Crystal record: TaNb3MoWN6 (Amm2)

This crystal was modelled from TaNb3Mo2N6 (Amm2; itself made from NbN by substitution) by replacing 50% of the Mo by W in an ordered pattern.

VASP relaxed the cell in PBEsol, with PBE PAW potentials (N, Nb_sv, Mo_sv, Ta_pv, W_sv), a 520 eV cutoff, Gaussian smearing of 0.1 eV. A copy was also relaxed with the machine-learned potential PET-MAD-S 1.6.

Computing times, on virtual CPUs of a shared server
Method | k-points | One run
PBEsol (VASP) | 10×6×10 | 2.6 min on 6 CPUs
r2SCAN+rVV10 (VASP) | 10×6×10 | 4 min on 12 CPUs
PET-MAD-S 1.6 | n/a | under 1 s on 1 CPU
One run is the wall time to compute the 12-atom cell from scratch, at fixed geometry with those k-points, plus any analysis of its bands, orbitals and charges, which differs between methods.

The density of states is a broadened average over interpolated bands, and can be 20% or more from the value at the Fermi level itself.

Orthorhombic, Amm2 (No. 38), with a = 5.501 Å, b = 2.932 Å, c = 15.273 Å
N 4c (0.247, 0, 0.0005), 4c (0.247, 0, 0.6645), 4c (0.251, 0, 0.3351)
Nb 2b (1/2, 0, 0.5541), 2a (0, 0, 0.7764), 2b (1/2, 0, 0.2243)
W 2a (0, 0, 0.1121)
Mo 2b (1/2, 0, 0.8881)
Ta 2a (0, 0, 0.4449)

Property | PBEsol | PET-MAD-S 1.6
Formation energy (eV/atom) | −0.992 | −0.929
Volume per atom (Å³) | 10.27 | 10.49
Bulk modulus (GPa) | n/a | 254
Density of states within 0.4 eV of E_F (states/eV per atom) | 0.31 | n/a

It has no band gap in PBEsol, and the states at the Fermi level are mainly Nb d and Mo d.

At 0 K, PET-MAD-S 1.6 finds no imaginary vibration in a supercell of 24 atoms.